Trigonal Au4InAgSn6 from first principles

This crystal was modelled from Au2CuSn3 (P-6m2; itself made from AuSn by substitution) by replacing 50% of the Cu by Ag in an ordered pattern, then replacing Cu by In.

The geometry is from PBEsol (VASP, 500 eV cutoff) under symmetry constraints. Values from the machine-learned potential PET-OMat-S follow a separate relaxation.

Computing times, on virtual CPUs of a shared server
Method | k-points | One run
PBEsol (VASP) | 9×9×2 | 2.3 min on 6 CPUs
rSCAN (VASP) | 9×9×2 | 8.9 min on 6 CPUs
PET-OMat-S | n/a | under 1 s on 1 CPU
One run is the wall time to compute the 12-atom cell from scratch, at fixed geometry with those k-points, plus any analysis of its bands, orbitals and charges, which differs between methods.

A machine-learned potential finds that this structure, once disturbed, distorts and gains at least 7 meV per atom. The density of states is a broadened average over interpolated bands, and can be 20% or more from the value at the Fermi level itself.

The crystal is trigonal (P3m1). Its primitive cell in fractional coordinates:
a, b, c = 4.406, 4.406, 16.751 Å; α, β, γ = 90°, 90°, 120°
Ag 0 0 0.0879
In 0 0 0.9177
Sn 0.6667 0.3333 0.1732
Sn 0.3333 0.6667 0.0143
Sn 0.6667 0.3333 0.4975
Sn 0.3333 0.6667 0.335
Sn 0.6667 0.3333 0.8153
Sn 0.3333 0.6667 0.6625
Au 0 0 0.4168
Au 0 0 0.252
Au 0 0 0.7468
Au 0 0 0.5808

Property | Method and value
Formation energy (eV/atom) | PBEsol gives −0.120, PET-OMat-S gives −0.108
Volume per atom (Å³) | PBEsol gives 23.46, PET-OMat-S gives 24.84
Bulk modulus (GPa) | PET-OMat-S gives 58
Density of states within 0.4 eV of E_F (states/eV per atom) | PBEsol gives 0.43

It has no band gap in PBEsol.

At 0 K, PET-OMat-S finds a vibration that is very soft or unstable.